Monoclinic Ta3CrCN3 from first principles

Ta3CrCN3 was built from W3CrCN3 (Pm; itself made from WN by substitution) by replacing W by Ta.

How was it computed?
We optimised the atoms and lattice with plane-wave PBEsol in VASP, keeping the symmetry. For comparison we relaxed it with the machine-learned potential PET-OMat-S.

Computing times, on virtual CPUs of a shared server
Method | k-points | One run
PBEsol (VASP) | 7×12×7 | 2.1 min on 2 CPUs
LAK (VASP) | 7×12×7 | 7.7 min on 2 CPUs
PET-OMat-S | n/a | under 1 s on 1 CPU
One run is the wall time to compute the 8-atom cell from scratch, at fixed geometry with those k-points, plus any analysis of its bands, orbitals and charges, which differs between methods.

The properties listed below are for a state with no moment on Cr. The formation energy's elemental references include diamond-cubic C. The density of states is a broadened average over interpolated bands, and can be 20% or more from the value at the Fermi level itself.

Where are the atoms?
The crystal is monoclinic (Pm). Its primitive cell in extended XYZ format, in Å:
8
Lattice="5.7446 0 -0.0903 0 2.8958 0 -2.9015 0 4.9266" pbc="T T T"
C 5.031 0 0.248
N 2.85 1.448 1.618
N 0.727 0 2.865
N -1.47 1.448 4.08
Cr 2.115 1.448 3.651
Ta 0.007 0 4.864
Ta 0.718 1.448 1.209
Ta 4.257 0 2.393

What does the calculation predict?
Property | Method and value
Formation energy (eV/atom) | PBEsol gives −0.960, PET-OMat-S gives −0.849
Volume per atom (Å³) | PBEsol gives 10.15, PET-OMat-S gives 10.40
Bulk modulus (GPa) | PET-OMat-S gives 324
Density of states at E_F (states/eV per atom) | PBEsol gives 0.16

It has no band gap in PBEsol, and the states at the Fermi level are mainly Cr d and Ta d.

What is known of its stability?
At 0 K, PET-OMat-S finds no imaginary vibration in a supercell of 16 atoms.